Relaxed structures: HfWAlC

Hydrostatic pressure was applied to HfWAlC. The atoms and the lattice relaxed at each pressure.

HfWAlC (P-6m2), at 2 GPa, relaxed in PBEsol (VASP):
{"group": "P-6m2", "cell": {"a": 3.095, "c": 13.788}, "sites": [["Al", "1d", "1/3", "2/3", 0.5], ["Al", "1e", "2/3", "1/3", 0], ["C", "2g", 0, 0, 0.2633], ["Hf", "2h", "1/3", "2/3", 0.1695], ["W", "2i", "2/3", "1/3", 0.3467]]}

HfWAlC (P-6m2), at 4 GPa, relaxed in PBEsol (VASP):
{"group": "P-6m2", "cell": {"a": 3.085, "c": 13.74}, "sites": [["Al", "1d", "1/3", "2/3", 0.5], ["Al", "1e", "2/3", "1/3", 0], ["C", "2g", 0, 0, 0.2632], ["Hf", "2h", "1/3", "2/3", 0.169], ["W", "2i", "2/3", "1/3", 0.347]]}

HfWAlC (P-6m2), at 8 GPa, relaxed in PBEsol (VASP):
{"group": "P-6m2", "cell": {"a": 3.065, "c": 13.653}, "sites": [["Al", "1d", "1/3", "2/3", 0.5], ["Al", "1e", "2/3", "1/3", 0], ["C", "2g", 0, 0, 0.2629], ["Hf", "2h", "1/3", "2/3", 0.1681], ["W", "2i", "2/3", "1/3", 0.3474]]}
